Computed properties of CdPbAsP (I212121)

CdPbAsP was modelled from CdSnP2 (I-42d) by replacing Sn by Pb, then making a 1 + 1 superlattice of P and As (001) planes.

How was it computed?
Structure relaxed by r2SCAN in the program VASP. Relaxed separately: PBEsol (VASP), the machine-learned potential PET-MAD-S 1.6 and SG4 (VASP).

Computing times, on virtual CPUs of a shared Intel Xeon server
Method | k-points | One run
r2SCAN (VASP) | 5×5×5 | not given
r2SCAN (GPAW) | 5×5×5 | 14 min on 8 CPUs
PBEsol (VASP) | 5×5×5 | not given
SG4 (VASP) | 5×5×5 | not given
LAK (VASP) | 5×5×5 | not given
HSE06 (VASP) | 3×3×3 | not given
M06-SX (VASP) | 3×3×3 | not given
PET-MAD-S 1.6 | n/a | under 1 s on 1 CPU
One run is the wall time to compute the 8-atom cell from scratch, at fixed geometry with those k-points, plus any analysis of its bands, orbitals and charges, which differs between methods. Semilocal runs correct the energies, forces and stresses of HSE06 (VASP) and M06-SX (VASP) for a coarse k-mesh, and a single run's time leaves them out.

The formation energy's elemental references include orthorhombic P. SG4 is a GGA for solids, built on the semiclassical atom's expansion to fourth order.

What does the calculation predict?
Property | r2SCAN | PBEsol | PET-MAD-S 1.6 | SG4
Formation energy (eV/atom) | −0.024 | 0.101 | −0.020 | 0.151
Volume per atom (Å³) | 28.49 | 27.97 | 28.36 | 27.83
Bulk modulus (GPa) | n/a | n/a | 53 | n/a

It has no band gap in r2SCAN. It has none in HSE06 or M06-SX either.

What is known of its stability?
At 0 K, PET-MAD-S 1.6 finds no imaginary vibration in a supercell of 64 atoms.

Where are the atoms?
data_CdPbAsP
_symmetry_space_group_name_H-M 'I212121'
_symmetry_Int_Tables_number 24
_cell_length_a 6.072
_cell_length_b 6.148
_cell_length_c 12.21
_cell_angle_alpha 90
_cell_angle_beta 90
_cell_angle_gamma 90
loop_
_atom_site_label
_atom_site_fract_x
_atom_site_fract_y
_atom_site_fract_z
As1 0.7333 0 0.25
P1 0.25 0.0002 0
Cd1 0 0.25 0.6149
Pb1 0 0.25 0.1247

Cd has 2 As at 2.66 and 2 P at 2.58 Å.